Relaxed structures: HfO2

One point defect at a time was put into HfO2: Hf vacancy; O interstitial. The perfect cell has 24 atoms. Its lattice was held, and the atoms relaxed.

A neutral Hf vacancy in HfO2 (Pbca), 24-atom cell, spin-polarized, relaxed in PBE (VASP):
23
Lattice="-5.5525 0 0 0 0 -5.7734 0 -9.8746 0" pbc="T T T"
O -0.107 -7.17 -5.281
Hf -1.903 -6.232 -5.329
Hf -0.788 -1.322 -5.188
O -2.64 -2.241 -5.056
O -3.555 -4.999 -4.763
O -4.616 -0.146 -4.831
O -1.263 -4.836 -4.022
O -2.548 -7.486 -3.807
O -1.794 -0.151 -3.763
O -5.387 -2.314 -3.579
Hf -3.594 -1.288 -3.432
Hf -0.877 -3.738 -2.436
Hf -1.935 -8.634 -2.237
O -2.621 -2.604 -2.161
O -3.741 -9.732 -2.012
O -0.298 -7.458 -1.797
O -4.831 -4.739 -1.65
O -1.979 -4.853 -1.09
O -0.899 -9.864 -0.914
O -2.933 -7.619 -0.741
O -5.421 -2.683 -0.715
Hf -4.7 -8.63 -0.54
Hf -3.529 -3.625 -0.538

A neutral O interstitial in HfO2 (Pbca), 24-atom cell, relaxed in PBE (VASP):
25
Lattice="-5.5525 0 0 0 0 -5.7734 0 -9.8746 0" pbc="T T T"
Hf -1.918 -6.168 -5.268
Hf -0.776 -1.229 -5.248
O -0.113 -7.17 -5.08
O -2.595 -2.234 -5.136
O -3.697 -5.025 -4.946
O -4.55 -0.083 -4.927
O -0.898 -4.97 -3.881
O -1.81 -0.091 -3.835
O -2.855 -7.153 -3.644
O -5.384 -2.196 -3.614
Hf -4.686 -6.143 -3.538
Hf -3.533 -1.247 -3.493
O -5.307 -8.111 -2.638
Hf -1.981 -8.563 -2.36
Hf -0.757 -3.609 -2.379
O -2.583 -2.614 -2.256
O -4.529 -4.703 -2.087
O -3.606 -9.774 -1.963
O -0.501 -6.999 -1.938
O -0.936 -9.633 -0.887
O -1.78 -4.739 -0.945
O -2.957 -7.512 -0.742
O -5.369 -2.595 -0.735
Hf -4.72 -8.553 -0.569
Hf -3.539 -3.597 -0.633
